Mg2NiCu (P63mc)

The starting structure is that of Mg3Au (P63cm), with the Mg on one of its sites replaced by Ni, and Au replaced by Cu.

VASP relaxed the atoms and the lattice in PBE, with PBE PAW potentials (Mg, Ni_pv, Cu), a 520 eV cutoff, Gaussian smearing of 0.1 eV and 4×4×4 k-points along the computed cell's own vectors. The spins are collinear and spin–orbit coupling is left out, so no moment has an orbital part. An atom's moment is the part within a sphere round it, so the atoms' moments needn't add up to the cell's.

Computing times, on virtual CPUs of a shared server
Method | k-points | Work | Runs | Total CPU time
PBE (VASP) | 4×4×4 | 1 cell of 24 atoms, relaxed | 5 | 3.5 h
A total includes any relaxation, mostly from another method's geometry, and further runs for band edges, spin states, other properties or references, whose cells and meshes can differ.

The atoms moved far, or the cell changed much in shape, as it relaxed. So its bonds may not be those of the starting structure. The PBE formation energy is against the pure elements, each relaxed by the same method, and has no fitted corrections. In a test on known compounds, such values lay typically 0.05 eV per atom from measured enthalpies, and over 0.18 in one case of ten. It doesn't show whether the crystal is stable against other compounds.

The crystal is hexagonal (P63mc). Its 24-atom cell in fractional coordinates:
a, b, c = 7.562, 7.562, 7.616 Å; α, β, γ = 90°, 90°, 120°
Mg 0 0 0.3221
Mg 0 0 0.8221
Mg 0.3333 0.6667 0.3221
Mg 0.6667 0.3333 0.8221
Mg 0.3333 0.6667 0.8221
Mg 0.6667 0.3333 0.3221
Mg 0.6667 0 0.0633
Mg 0.6667 0.6667 0.5633
Mg 0 0.3333 0.5633
Mg 0 0.6667 0.0633
Mg 0.3333 0.3333 0.0633
Mg 0.3333 0 0.5633
Ni 0.3333 0 0.901
Ni 0.3333 0.3333 0.401
Ni 0 0.6667 0.401
Ni 0 0.3333 0.901
Ni 0.6667 0.6667 0.901
Ni 0.6667 0 0.401
Cu 0.3333 0 0.2216
Cu 0.3333 0.3333 0.7216
Cu 0 0.6667 0.7216
Cu 0 0.3333 0.2216
Cu 0.6667 0.6667 0.2216
Cu 0.6667 0 0.7216

Spin moments in μB, in the same order of atoms:
PBE: 0.00 0.00 0.00 0.00 0.00 0.00 0.00 0.00 0.00 0.00 0.00 0.00 0.00 0.00 0.00 0.00 0.00 0.00 0.00 0.00 0.00 0.00 0.00 0.00

Net spin moment of the 24-atom cell: PBE gives 0.00 μB
Formation energy: PBE gives −0.102 eV/atom
Volume: PBE gives 15.72 Å³ per atom

In PBE the state given has no atom with a moment of 0.1 μB or more, and no gap or one of under 0.1 eV. Its spins started with sizes of 1.5 μB on Ni. The crystal was first relaxed from a start with parallel spins, and two other patterns of signs were then tried at that geometry. Both ended with much the same moments as the first. An order that wasn't tried may lie lower. The relaxation kept the symmetry of the atoms and their starting spins. Any distortions of under 0.02 Å were then averaged out. The crystal started in the space group P63cm and ended in P63mc.